Relaxed structures: BaTi2Sb2S

A uniaxial stress strained BaTi2Sb2S along [001]. Positive strain is tensile. Indices refer to the conventional cell of the ordered crystal (P4/mmm). The atoms and the rest of the lattice relaxed, so that the only stress is the imposed one.

BaTi2Sb2S (P4/mmm), -0.8% uniaxial strain along [001], spin-polarized, relaxed in PBEsol (Quantum ESPRESSO):
{"group": "P4/mmm", "cell": {"a": 4.682, "c": 6.442}, "sites": [["Ba", "1d", 0.5, 0.5, 0.5], ["S", "1c", 0.5, 0.5, 0], ["Sb", "2g", 0, 0, 0.262], ["Ti", "2f", 0, 0.5, 0]]}

BaTi2Sb2S (P4/mmm), +0.8% uniaxial strain along [001], spin-polarized, relaxed in PBEsol (Quantum ESPRESSO):
{"group": "P4/mmm", "cell": {"a": 4.668, "c": 6.546}, "sites": [["Ba", "1d", 0.5, 0.5, 0.5], ["S", "1c", 0.5, 0.5, 0], ["Sb", "2g", 0, 0, 0.2613], ["Ti", "2f", 0, 0.5, 0]]}

BaTi2Sb2S (P4/mmm), +1.6% uniaxial strain along [001], spin-polarized, relaxed in PBEsol (Quantum ESPRESSO):
{"group": "P4/mmm", "cell": {"a": 4.66, "c": 6.598}, "sites": [["Ba", "1d", 0.5, 0.5, 0.5], ["S", "1c", 0.5, 0.5, 0], ["Sb", "2g", 0, 0, 0.2609], ["Ti", "2f", 0, 0.5, 0]]}

BaTi2Sb2S (P4/mmm), +1.6% uniaxial strain along [001], other dimensions held, spin-polarized, relaxed in PBEsol (Quantum ESPRESSO):
{"group": "P4/mmm", "cell": {"a": 4.675, "c": 6.598}, "sites": [["Ba", "1d", 0.5, 0.5, 0.5], ["S", "1c", 0.5, 0.5, 0], ["Sb", "2g", 0, 0, 0.2604], ["Ti", "2f", 0, 0.5, 0]]}
